Relaxed structures: LaFeO3

In LaFeO3, every La atom was replaced by Sc or Bi. Each began in the structure of LaFeO3, and the atoms and the lattice relaxed within its symmetry.

LaFeO3 (R-3c), spin-polarized, relaxed in vdW-DF2 (VASP) (doubtful):
{"group": "R-3c", "cell": {"a": 5.655, "c": 13.507}, "sites": [["Fe", "6b", 0, 0, 0], ["La", "6a", 0, 0, 0.25], ["O", "18e", 0, 0.4393, 0.25]]}

LaFeO3 (R-3c), spin-polarized, relaxed in vdW-DF-cx (SIESTA) (doubtful):
{"group": "R-3c", "cell": {"a": 5.451, "c": 13.143}, "sites": [["Fe", "6b", 0, 0, 0], ["La", "6a", 0, 0, 0.25], ["O", "18e", 0, 0.4558, 0.25]]}

ScFeO3 (R-3c), spin-polarized, unstable to distortion according to a learned potential, relaxed in PBEsol (our DFT code) (doubtful):
{"group": "R-3c", "cell": {"a": 5.182, "c": 11.997}, "sites": [["Fe", "6b", 0, 0, 0], ["O", "18e", 0, 0.3892, 0.25], ["Sc", "6a", 0, 0, 0.25]]}

ScFeO3 (R-3c), spin-polarized, unstable to distortion according to a learned potential, relaxed in vdW-DF-cx (SIESTA) (doubtful):
{"group": "R-3c", "cell": {"a": 5.214, "c": 12.007}, "sites": [["Fe", "6b", 0, 0, 0], ["O", "18e", 0, 0.3889, 0.25], ["Sc", "6a", 0, 0, 0.25]]}

BiFeO3 (R-3c), spin-polarized, unstable to distortion according to a learned potential, relaxed in vdW-DF2 (VASP) (doubtful):
{"group": "R-3c", "cell": {"a": 5.682, "c": 13.367}, "sites": [["Bi", "6a", 0, 0, 0.25], ["Fe", "6b", 0, 0, 0], ["O", "18e", 0, 0.4228, 0.25]]}

BiFeO3 (R-3c), spin-polarized, unstable to distortion according to a learned potential, relaxed in vdW-DF-cx (SIESTA) (doubtful):
{"group": "R-3c", "cell": {"a": 5.522, "c": 12.893}, "sites": [["Bi", "6a", 0, 0, 0.25], ["Fe", "6b", 0, 0, 0], ["O", "18e", 0, 0.4342, 0.25]]}
